Relaxed structures: Ti2NbN3

One point defect at a time was put into Ti2NbN3: N vacancy (site 1 of 2); Nb vacancy. The perfect cell has 30 atoms. Its lattice was held, and the atoms relaxed.

A neutral N vacancy (site 1 of 2) in Ti2NbN3 (Immm), 30-atom cell, relaxed in PBE (Quantum ESPRESSO):
29
Lattice="4.5593 2.1551 -4.58 4.5593 2.1551 4.58 6.0791 -4.3102 0" pbc="T T T"
Ti 10.617 -2.119 -3.089
N 7.592 -0.011 -2.994
N 6.071 -2.168 -1.606
N 9.119 -2.155 -1.594
N 6.087 2.168 -1.606
N 9.094 2.174 -1.602
Ti 3.028 -0.01 -1.509
Ti 6.079 0 -1.507
Ti 9.13 0.01 -1.509
Ti 12.092 0 -1.455
Nb 4.581 -2.157 0.022
Nb 7.568 -2.147 -0.033
N 1.533 0.003 0.016
N 4.548 0.002 0
N 7.61 -0.002 0
N 10.626 -0.003 0.016
N 13.678 0 -0.033
Nb 4.59 2.147 -0.033
Nb 7.578 2.157 0.022
Nb 10.638 2.155 -0.037
Ti 3.045 -0.067 1.521
Ti 6.079 0 1.495
Ti 12.18 -0.036 1.491
Ti 9.114 0.067 1.521
N 6.096 -2.143 1.611
N 6.063 2.143 1.611
N 9.125 2.166 1.586
N 7.624 -0.019 2.978
Ti 4.626 2.155 3.125

A neutral Nb vacancy in Ti2NbN3 (Immm), 30-atom cell, relaxed in PBE (Quantum ESPRESSO):
{"group": "C2/m", "cell": {"a": 10.086, "b": 9.16, "c": 7.452, "beta": 119.36}, "sites": [["N", "2b", 0, 0.5, 0], ["N", "4g", 0, 0.174, 0], ["N", "4i", 0.1023, 0, 0.4064], ["N", "4i", 0.2005, 0.5, 0.807], ["N", "8j", 0.1018, 0.326, 0.3981], ["N", "8j", 0.2004, 0.1712, 0.8], ["Nb", "4i", 0.0911, 0, 0.8899], ["Nb", "4i", 0.1954, 0.5, 0.308], ["Ti", "4h", 0, 0.1814, 0.5], ["Ti", "8j", 0.0985, 0.3369, 0.8908], ["Ti", "8j", 0.2092, 0.1598, 0.2997]]}
